Crystal record: Zn2SiGeP3Sb (P1)

Zn2SiGeP3Sb was derived from Zn2Si2P3As (C2) by replacing As by Sb, then replacing 50% of the Si by Ge in an ordered pattern.

How was it computed?
We optimised the atoms and lattice with plane-wave HSE06. For comparison we relaxed it with r2SCAN and the machine-learned potential PET-OMat-S.

Computing times, on virtual CPUs of a shared Intel Xeon server
Method | k-points | One run
HSE06 | 3×3×3 | 3 min on 1 CPU
r2SCAN | 5×5×5 | 5.4 min on 1 CPU
r2SCAN+rVV10 | 5×5×5 | 2.8 min on 2 CPUs
HISS | 3×3×3 | 2.8 min on 2 CPUs
PET-OMat-S | n/a | under 1 s on 1 CPU
One run is the wall time to compute the 8-atom cell from scratch, at fixed geometry with those k-points, plus any analysis of its bands, orbitals and charges, which differs between methods. Semilocal runs correct the energies, forces and stresses of HSE06 and HISS for a coarse k-mesh, and a single run's time leaves them out.

Spin-orbit coupling is left out of the properties listed below, though the crystal holds Sb. The formation energy's elemental references include orthorhombic P. The HSE06 k-mesh is coarse, which can put its gap about 0.05 eV off.

Where are the atoms?
The crystal is triclinic, P1 (No. 1), with a = 5.583 Å, b = 5.632 Å, c = 6.711 Å, α = 66.0°, β = 65.5°, γ = 89.9°. Its sites are Ge (0.606, 0.395, 0.741); Si (0.343, 0.603, 0.262); P (0.247, 0.504, 0.005), (0.485, 0.268, 0.495), (0.996, 0.736, 0.495); Zn (0.148, 0.864, 0.730), (0.879, 0.139, 0.267); Sb (0.737, 0.991, 0.005).

What does the calculation predict?
Band gap (eV): HSE06 gives 1.54, r2SCAN gives 1.05
Formation energy (eV/atom): HSE06 gives −0.223, r2SCAN gives −0.224, PET-OMat-S gives −0.163
Volume per atom (Å³): HSE06 gives 21.48, r2SCAN gives 21.29, PET-OMat-S gives 21.90
Bulk modulus (GPa): HSE06 gives 76, r2SCAN gives 77, PET-OMat-S gives 67
Harmonic-mean hole mass (m_e): r2SCAN gives 0.21

What is known of its stability?
At 0 K, PBEsol in a DFT program finds no imaginary vibration at the zone centre.